Relaxed structures: Ba3Sr

One point defect at a time was put into Ba3Sr: Sr vacancy; Ba vacancy (next to 8 Ba); Ba vacancy (next to 4 Ba and 4 Sr). The perfect cell has 32 atoms. Its lattice was held, and the atoms relaxed.

Ba3Sr (Cmcm), relaxed in r2SCAN:
{"group": "Cmcm", "cell": {"a": 9.998, "b": 14.119, "c": 7.088}, "sites": [["Ba", "4c", 0, 0.1269, 0.75], ["Ba", "8g", 0.2496, 0.1249, 0.25], ["Sr", "4c", 0, 0.3759, 0.25]]}

Ba3Sr (Cmcm), relaxed in PBEsol:
{"group": "Cmcm", "cell": {"a": 9.618, "b": 13.672, "c": 6.85}, "sites": [["Ba", "4c", 0, 0.1245, 0.75], ["Ba", "8g", 0.249, 0.3743, 0.75], ["Sr", "4c", 0, 0.3751, 0.25]]}

A neutral Sr vacancy in Ba3Sr (Cmcm), 32-atom cell, relaxed in r2SCAN:
{"group": "Fmm2", "cell": {"a": 14.177, "b": 19.996, "c": 28.237}, "sites": [["Ba", "4a", 0, 0, 0.4387], ["Ba", "4a", 0, 0, 0.9387], ["Ba", "8b", 0.25, 0.25, 0.0623], ["Ba", "8c", 0, 0.1201, 0.5674], ["Ba", "8c", 0, 0.1215, 0.8091], ["Ba", "8c", 0, 0.1259, 0.3131], ["Ba", "8c", 0, 0.1277, 0.0622], ["Ba", "8c", 0, 0.239, 0.1889], ["Ba", "8d", 0.2413, 0, 0.3154], ["Ba", "16e", 0.239, 0.1209, 0.6871], ["Ba", "16e", 0.2499, 0.1264, 0.9372], ["Sr", "4a", 0, 0, 0.1869], ["Sr", "8b", 0.25, 0.25, 0.3114], ["Sr", "8c", 0, 0.2495, 0.4375], ["Sr", "8d", 0.2387, 0, 0.0582]]}

A neutral Sr vacancy in Ba3Sr (Cmcm), 32-atom cell, relaxed in PBEsol:
{"group": "Fmm2", "cell": {"a": 13.7, "b": 19.237, "c": 27.344}, "sites": [["Ba", "4a", 0, 0, 0.4381], ["Ba", "4a", 0, 0, 0.9371], ["Ba", "8b", 0.25, 0.25, 0.0637], ["Ba", "8c", 0, 0.1201, 0.5673], ["Ba", "8c", 0, 0.1216, 0.808], ["Ba", "8c", 0, 0.1262, 0.0613], ["Ba", "8c", 0, 0.1264, 0.3131], ["Ba", "8c", 0, 0.2386, 0.1876], ["Ba", "8d", 0.2418, 0, 0.3166], ["Ba", "16e", 0.2374, 0.1196, 0.6876], ["Ba", "16e", 0.2499, 0.1274, 0.9377], ["Sr", "4a", 0, 0, 0.1874], ["Sr", "8b", 0.25, 0.25, 0.3109], ["Sr", "8c", 0, 0.2496, 0.4377], ["Sr", "8d", 0.2408, 0, 0.0581]]}

A neutral Ba vacancy (next to 8 Ba) in Ba3Sr (Cmcm), 32-atom cell, relaxed in r2SCAN:
{"group": "Fmm2", "cell": {"a": 14.177, "b": 19.996, "c": 28.237}, "sites": [["Ba", "4a", 0, 0, 0.9387], ["Ba", "8b", 0.25, 0.25, 0.061], ["Ba", "8c", 0, 0.1195, 0.5572], ["Ba", "8c", 0, 0.121, 0.3168], ["Ba", "8c", 0, 0.1251, 0.8122], ["Ba", "8c", 0, 0.1272, 0.0627], ["Ba", "8c", 0, 0.2497, 0.6882], ["Ba", "8d", 0.242, 0, 0.8074], ["Ba", "16e", 0.237, 0.1199, 0.4375], ["Ba", "16e", 0.25, 0.1266, 0.1877], ["Sr", "4a", 0, 0, 0.1869], ["Sr", "4a", 0, 0, 0.6872], ["Sr", "8b", 0.25, 0.25, 0.3142], ["Sr", "8c", 0, 0.2375, 0.9368], ["Sr", "8d", 0.2386, 0, 0.068]]}

A neutral Ba vacancy (next to 8 Ba) in Ba3Sr (Cmcm), 32-atom cell, relaxed in PBEsol:
{"group": "Fmm2", "cell": {"a": 13.7, "b": 19.237, "c": 27.344}, "sites": [["Ba", "4a", 0, 0, 0.9373], ["Ba", "8b", 0.25, 0.25, 0.0617], ["Ba", "8c", 0, 0.12, 0.5571], ["Ba", "8c", 0, 0.1214, 0.317], ["Ba", "8c", 0, 0.1256, 0.0629], ["Ba", "8c", 0, 0.1257, 0.8113], ["Ba", "8c", 0, 0.2499, 0.6872], ["Ba", "8d", 0.2423, 0, 0.8087], ["Ba", "16e", 0.2366, 0.1203, 0.4377], ["Ba", "16e", 0.2499, 0.1261, 0.188], ["Sr", "4a", 0, 0, 0.1879], ["Sr", "4a", 0, 0, 0.6869], ["Sr", "8b", 0.25, 0.25, 0.3138], ["Sr", "8c", 0, 0.2373, 0.9372], ["Sr", "8d", 0.241, 0, 0.0671]]}

A neutral Ba vacancy (next to 4 Ba and 4 Sr) in Ba3Sr (Cmcm), 32-atom cell, relaxed in r2SCAN:
31
Lattice="-9.9978 0 -7.0884 9.9978 0 -7.0884 0 -14.1186 -7.0884" pbc="T T T"
Sr 5.095 -12.559 -15.949
Sr -5.009 -12.305 -15.949
Ba 0.004 -12.327 -15.949
Ba 2.511 -8.858 -15.949
Ba -2.478 -8.791 -15.949
Sr -0.035 -5.194 -15.949
Ba -0.128 -1.792 -12.608
Ba -2.5 -12.244 -12.517
Ba -7.502 -12.384 -12.396
Ba 2.496 -12.384 -12.414
Ba -5.026 -8.843 -12.415
Sr 0.032 -8.821 -12.392
Ba 4.972 -8.843 -12.394
Ba 2.501 -5.265 -12.399
Ba 7.498 -12.244 -12.293
Ba -2.497 -5.404 -12.292
Ba -0.081 -12.445 -8.86
Ba -2.528 -8.856 -8.86
Ba 2.515 -8.796 -8.86
Ba -5.024 -5.298 -8.86
Sr -0.007 -5.341 -8.86
Ba 5.133 -5.072 -8.86
Ba -2.51 -1.763 -8.86
Ba 2.27 -1.772 -8.86
Ba -7.272 -1.748 -8.86
Sr 5.084 -1.745 -5.48
Ba -2.497 -5.404 -5.429
Sr 0.032 -8.821 -5.329
Ba 2.501 -5.265 -5.322
Sr -4.914 -1.745 -5.153
Ba -0.128 -1.792 -5.113

A neutral Ba vacancy (next to 4 Ba and 4 Sr) in Ba3Sr (Cmcm), 32-atom cell, relaxed in PBEsol:
31
Lattice="-9.6183 0 -6.8498 9.6183 0 -6.8498 0 -13.6718 -6.8498" pbc="T T T"
Sr 4.902 -12.154 -15.412
Ba -0.008 -11.957 -15.412
Sr -4.813 -11.893 -15.412
Ba 2.396 -8.585 -15.412
Ba -2.369 -8.508 -15.412
Sr -0.053 -4.977 -15.412
Ba -0.125 -1.704 -12.187
Ba -2.419 -11.843 -12.088
Ba -7.204 -11.994 -11.978
Ba 2.415 -11.994 -11.996
Sr 0.037 -8.551 -11.974
Ba -4.844 -8.532 -11.999
Ba 4.775 -8.532 -11.976
Ba 2.39 -5.081 -11.987
Ba 7.2 -11.843 -11.886
Ba -2.39 -5.226 -11.886
Ba -0.083 -12.111 -8.562
Ba -2.416 -8.595 -8.562
Ba 2.4 -8.534 -8.562
Ba -4.827 -5.174 -8.562
Sr -0.009 -5.17 -8.562
Ba 4.913 -4.956 -8.562
Ba -6.959 -1.702 -8.562
Ba -2.43 -1.718 -8.562
Ba 2.183 -1.722 -8.562
Sr 4.92 -1.707 -5.336
Ba -2.39 -5.226 -5.238
Sr 0.037 -8.551 -5.15
Ba 2.39 -5.081 -5.137
Sr -4.698 -1.707 -4.939
Ba -0.125 -1.704 -4.938
